Relaxed structures: Mg2HgZnTe4

In Mg2HgZnTe4, every Zn atom was replaced by Be, Mn or Cd. Each began in the structure of Mg2HgZnTe4, and the atoms and the lattice relaxed within its symmetry.

Mg2HgZnTe4 (P3m1), relaxed in HSE06 (VASP):
{"group": "P3m1", "cell": {"a": 4.529, "c": 14.842}, "sites": [["Hg", "1a", 0, 0, 0.7521], ["Mg", "1c", "2/3", "1/3", 0.0056], ["Mg", "1c", "2/3", "1/3", 0.4929], ["Te", "1a", 0, 0, 0.4299], ["Te", "1a", 0, 0, 0.9428], ["Te", "1c", "2/3", "1/3", 0.195], ["Te", "1c", "2/3", "1/3", 0.6819], ["Zn", "1a", 0, 0, 0.2498]]}

Mg2HgZnTe4 (P3m1), relaxed in PBEsol (VASP):
{"group": "P3m1", "cell": {"a": 4.497, "c": 14.778}, "sites": [["Hg", "1a", 0, 0, 0.7524], ["Mg", "1c", "2/3", "1/3", 0.0063], ["Mg", "1c", "2/3", "1/3", 0.4927], ["Te", "1a", 0, 0, 0.4284], ["Te", "1a", 0, 0, 0.9424], ["Te", "1c", "2/3", "1/3", 0.1962], ["Te", "1c", "2/3", "1/3", 0.682], ["Zn", "1a", 0, 0, 0.2495]]}

Mg2HgZnTe4 (P3m1), relaxed in WC (GPAW):
{"group": "P3m1", "cell": {"a": 4.493, "c": 14.775}, "sites": [["Hg", "1a", 0, 0, 0.7526], ["Mg", "1c", "2/3", "1/3", 0.0067], ["Mg", "1c", "2/3", "1/3", 0.4925], ["Te", "1a", 0, 0, 0.428], ["Te", "1a", 0, 0, 0.9425], ["Te", "1c", "2/3", "1/3", 0.1964], ["Te", "1c", "2/3", "1/3", 0.6817], ["Zn", "1a", 0, 0, 0.2495]]}

Mg2HgZnTe4 (P3m1), relaxed in SCAN (GPAW):
{"group": "P3m1", "cell": {"a": 4.497, "c": 14.787}, "sites": [["Hg", "1a", 0, 0, 0.7518], ["Mg", "1c", "2/3", "1/3", 0.0055], ["Mg", "1c", "2/3", "1/3", 0.4937], ["Te", "1a", 0, 0, 0.4289], ["Te", "1a", 0, 0, 0.9412], ["Te", "1c", "2/3", "1/3", 0.1956], ["Te", "1c", "2/3", "1/3", 0.6833], ["Zn", "1a", 0, 0, 0.25]]}

Mg2HgZnTe4 (P3m1), relaxed in mBEEF (VASP):
{"group": "P3m1", "cell": {"a": 4.519, "c": 14.819}, "sites": [["Hg", "1a", 0, 0, 0.7511], ["Mg", "1c", "2/3", "1/3", 0.0043], ["Mg", "1c", "2/3", "1/3", 0.4938], ["Te", "1a", 0, 0, 0.431], ["Te", "1a", 0, 0, 0.9411], ["Te", "1c", "2/3", "1/3", 0.1944], ["Te", "1c", "2/3", "1/3", 0.6829], ["Zn", "1a", 0, 0, 0.2515]]}

Mg2HgBeTe4 (P3m1), relaxed in PBEsol (VASP):
{"group": "P3m1", "cell": {"a": 4.404, "c": 14.689}, "sites": [["Be", "1a", 0, 0, 0.2514], ["Hg", "1a", 0, 0, 0.7543], ["Mg", "1c", "2/3", "1/3", 0.0138], ["Mg", "1c", "2/3", "1/3", 0.488], ["Te", "1a", 0, 0, 0.4171], ["Te", "1a", 0, 0, 0.9436], ["Te", "1c", "2/3", "1/3", 0.2044], ["Te", "1c", "2/3", "1/3", 0.6774]]}

Mg2HgBeTe4 (P3m1), relaxed in r2SCAN (VASP):
{"group": "P3m1", "cell": {"a": 4.436, "c": 14.754}, "sites": [["Be", "1a", 0, 0, 0.2525], ["Hg", "1a", 0, 0, 0.7544], ["Mg", "1c", "2/3", "1/3", 0.013], ["Mg", "1c", "2/3", "1/3", 0.4876], ["Te", "1a", 0, 0, 0.4184], ["Te", "1a", 0, 0, 0.9446], ["Te", "1c", "2/3", "1/3", 0.2031], ["Te", "1c", "2/3", "1/3", 0.6765]]}

Mg2HgBeTe4 (P3m1), relaxed in WC (GPAW):
{"group": "P3m1", "cell": {"a": 4.403, "c": 14.693}, "sites": [["Be", "1a", 0, 0, 0.2514], ["Hg", "1a", 0, 0, 0.7544], ["Mg", "1c", "2/3", "1/3", 0.0139], ["Mg", "1c", "2/3", "1/3", 0.488], ["Te", "1a", 0, 0, 0.4171], ["Te", "1a", 0, 0, 0.9437], ["Te", "1c", "2/3", "1/3", 0.2043], ["Te", "1c", "2/3", "1/3", 0.6772]]}

Mg2HgBeTe4 (P3m1), relaxed in SCAN (GPAW):
{"group": "P3m1", "cell": {"a": 4.416, "c": 14.683}, "sites": [["Be", "1a", 0, 0, 0.2522], ["Hg", "1a", 0, 0, 0.7535], ["Mg", "1c", "2/3", "1/3", 0.0121], ["Mg", "1c", "2/3", "1/3", 0.489], ["Te", "1a", 0, 0, 0.4187], ["Te", "1a", 0, 0, 0.9424], ["Te", "1c", "2/3", "1/3", 0.2031], ["Te", "1c", "2/3", "1/3", 0.679]]}

Mg2HgMnTe4 (P3m1), spin-polarized, not the ground state, relaxed in PBEsol (VASP):
{"group": "P3m1", "cell": {"a": 4.552, "c": 14.69}, "sites": [["Hg", "1a", 0, 0, 0.7516], ["Mg", "1c", "2/3", "1/3", 0.0047], ["Mg", "1c", "2/3", "1/3", 0.4932], ["Mn", "1a", 0, 0, 0.2471], ["Te", "1a", 0, 0, 0.4307], ["Te", "1a", 0, 0, 0.9435], ["Te", "1c", "2/3", "1/3", 0.1955], ["Te", "1c", "2/3", "1/3", 0.6838]]}

Mg2HgMnTe4 (P3m1), spin-polarized, not the ground state, relaxed in r2SCAN (VASP):
{"group": "P3m1", "cell": {"a": 4.582, "c": 14.88}, "sites": [["Hg", "1a", 0, 0, 0.7518], ["Mg", "1c", "2/3", "1/3", 0.0027], ["Mg", "1c", "2/3", "1/3", 0.4946], ["Mn", "1a", 0, 0, 0.2489], ["Te", "1a", 0, 0, 0.4339], ["Te", "1a", 0, 0, 0.9431], ["Te", "1c", "2/3", "1/3", 0.1917], ["Te", "1c", "2/3", "1/3", 0.6833]]}

Mg2HgMnTe4 (P3m1), spin-polarized, not the ground state, relaxed in WC (GPAW):
{"group": "P3m1", "cell": {"a": 4.55, "c": 14.684}, "sites": [["Hg", "1a", 0, 0, 0.7517], ["Mg", "1c", "2/3", "1/3", 0.0048], ["Mg", "1c", "2/3", "1/3", 0.493], ["Mn", "1a", 0, 0, 0.247], ["Te", "1a", 0, 0, 0.4304], ["Te", "1a", 0, 0, 0.9436], ["Te", "1c", "2/3", "1/3", 0.1957], ["Te", "1c", "2/3", "1/3", 0.6836]]}

Mg2HgMnTe4 (P3m1), spin-polarized, not the ground state, relaxed in SCAN (GPAW):
{"group": "P3m1", "cell": {"a": 4.556, "c": 14.789}, "sites": [["Hg", "1a", 0, 0, 0.7511], ["Mg", "1c", "2/3", "1/3", 0.0024], ["Mg", "1c", "2/3", "1/3", 0.4956], ["Mn", "1a", 0, 0, 0.2486], ["Te", "1a", 0, 0, 0.4331], ["Te", "1a", 0, 0, 0.9413], ["Te", "1c", "2/3", "1/3", 0.1924], ["Te", "1c", "2/3", "1/3", 0.6854]]}

Mg2HgCdTe4 (P3m1), relaxed in HSE06 (VASP):
{"group": "P3m1", "cell": {"a": 4.61, "c": 15.018}, "sites": [["Cd", "1a", 0, 0, 0.2507], ["Hg", "1a", 0, 0, 0.751], ["Mg", "1c", "2/3", "1/3", 0.4985], ["Mg", "1c", "2/3", "1/3", 0.9983], ["Te", "1a", 0, 0, 0.4402], ["Te", "1a", 0, 0, 0.9404], ["Te", "1c", "2/3", "1/3", 0.1853], ["Te", "1c", "2/3", "1/3", 0.6857]]}

Mg2HgCdTe4 (P3m1), relaxed in PBEsol (VASP):
{"group": "P3m1", "cell": {"a": 4.584, "c": 14.921}, "sites": [["Cd", "1a", 0, 0, 0.2506], ["Hg", "1a", 0, 0, 0.751], ["Mg", "1c", "2/3", "1/3", 0.498], ["Mg", "1c", "2/3", "1/3", 0.9986], ["Te", "1a", 0, 0, 0.4394], ["Te", "1a", 0, 0, 0.9403], ["Te", "1c", "2/3", "1/3", 0.1863], ["Te", "1c", "2/3", "1/3", 0.6859]]}

Mg2HgCdTe4 (P3m1), relaxed in r2SCAN (VASP):
{"group": "P3m1", "cell": {"a": 4.611, "c": 15.034}, "sites": [["Cd", "1a", 0, 0, 0.2509], ["Hg", "1a", 0, 0, 0.7514], ["Mg", "1c", "2/3", "1/3", 0.498], ["Mg", "1c", "2/3", "1/3", 0.9984], ["Te", "1a", 0, 0, 0.4401], ["Te", "1a", 0, 0, 0.941], ["Te", "1c", "2/3", "1/3", 0.1852], ["Te", "1c", "2/3", "1/3", 0.685]]}

Mg2HgCdTe4 (P3m1), relaxed in WC (GPAW):
{"group": "P3m1", "cell": {"a": 4.58, "c": 14.906}, "sites": [["Cd", "1a", 0, 0, 0.2505], ["Hg", "1a", 0, 0, 0.7511], ["Mg", "1c", "2/3", "1/3", 0.4976], ["Mg", "1c", "2/3", "1/3", 0.999], ["Te", "1a", 0, 0, 0.4388], ["Te", "1a", 0, 0, 0.9405], ["Te", "1c", "2/3", "1/3", 0.1869], ["Te", "1c", "2/3", "1/3", 0.6856]]}

Mg2HgCdTe4 (P3m1), relaxed in SCAN (GPAW):
{"group": "P3m1", "cell": {"a": 4.584, "c": 14.948}, "sites": [["Cd", "1a", 0, 0, 0.2505], ["Hg", "1a", 0, 0, 0.7509], ["Mg", "1c", "2/3", "1/3", 0.4992], ["Mg", "1c", "2/3", "1/3", 0.9978], ["Te", "1a", 0, 0, 0.4396], ["Te", "1a", 0, 0, 0.9393], ["Te", "1c", "2/3", "1/3", 0.1855], ["Te", "1c", "2/3", "1/3", 0.6873]]}

Mg2HgCdTe4 (P3m1), relaxed in mBEEF (VASP):
{"group": "P3m1", "cell": {"a": 4.603, "c": 15.008}, "sites": [["Cd", "1a", 0, 0, 0.2508], ["Hg", "1a", 0, 0, 0.7507], ["Mg", "1c", "2/3", "1/3", 0.4994], ["Mg", "1c", "2/3", "1/3", 0.9976], ["Te", "1a", 0, 0, 0.4406], ["Te", "1a", 0, 0, 0.9393], ["Te", "1c", "2/3", "1/3", 0.1847], ["Te", "1c", "2/3", "1/3", 0.6869]]}

Mg2HgCdTe4 (P3m1), held on the lattice of Mg2HgZnTe4, relaxed in HSE06 (VASP):
{"group": "P3m1", "cell": {"a": 4.529, "c": 14.841}, "sites": [["Cd", "1a", 0, 0, 0.2512], ["Hg", "1a", 0, 0, 0.7517], ["Mg", "1c", "2/3", "1/3", 0.4985], ["Mg", "1c", "2/3", "1/3", 0.9985], ["Te", "1a", 0, 0, 0.4401], ["Te", "1a", 0, 0, 0.9405], ["Te", "1c", "2/3", "1/3", 0.1846], ["Te", "1c", "2/3", "1/3", 0.6849]]}

Mg2HgCdTe4 (P3m1), held on the lattice of Mg2HgZnTe4, relaxed in PBEsol (VASP):
{"group": "P3m1", "cell": {"a": 4.497, "c": 14.778}, "sites": [["Cd", "1a", 0, 0, 0.2513], ["Hg", "1a", 0, 0, 0.7518], ["Mg", "1c", "2/3", "1/3", 0.4983], ["Mg", "1c", "2/3", "1/3", 0.999], ["Te", "1a", 0, 0, 0.4392], ["Te", "1a", 0, 0, 0.9401], ["Te", "1c", "2/3", "1/3", 0.1854], ["Te", "1c", "2/3", "1/3", 0.6849]]}

Mg2HgCdTe4 (P3m1), held on the lattice of Mg2HgZnTe4, relaxed in r2SCAN (VASP):
{"group": "P3m1", "cell": {"a": 4.523, "c": 14.862}, "sites": [["Cd", "1a", 0, 0, 0.2515], ["Hg", "1a", 0, 0, 0.7522], ["Mg", "1c", "2/3", "1/3", 0.4982], ["Mg", "1c", "2/3", "1/3", 0.9986], ["Te", "1a", 0, 0, 0.44], ["Te", "1a", 0, 0, 0.9409], ["Te", "1c", "2/3", "1/3", 0.1844], ["Te", "1c", "2/3", "1/3", 0.6841]]}

Mg2HgCdTe4 (P3m1), held on the lattice of Mg2HgZnTe4, relaxed in WC (GPAW):
{"group": "P3m1", "cell": {"a": 4.493, "c": 14.774}, "sites": [["Cd", "1a", 0, 0, 0.2512], ["Hg", "1a", 0, 0, 0.752], ["Mg", "1c", "2/3", "1/3", 0.498], ["Mg", "1c", "2/3", "1/3", 0.9995], ["Te", "1a", 0, 0, 0.4385], ["Te", "1a", 0, 0, 0.9403], ["Te", "1c", "2/3", "1/3", 0.186], ["Te", "1c", "2/3", "1/3", 0.6846]]}

Mg2HgCdTe4 (P3m1), held on the lattice of Mg2HgZnTe4, relaxed in SCAN (GPAW):
{"group": "P3m1", "cell": {"a": 4.497, "c": 14.784}, "sites": [["Cd", "1a", 0, 0, 0.2517], ["Hg", "1a", 0, 0, 0.7513], ["Mg", "1c", "2/3", "1/3", 0.4993], ["Mg", "1c", "2/3", "1/3", 0.998], ["Te", "1a", 0, 0, 0.4397], ["Te", "1a", 0, 0, 0.9389], ["Te", "1c", "2/3", "1/3", 0.1849], ["Te", "1c", "2/3", "1/3", 0.6862]]}
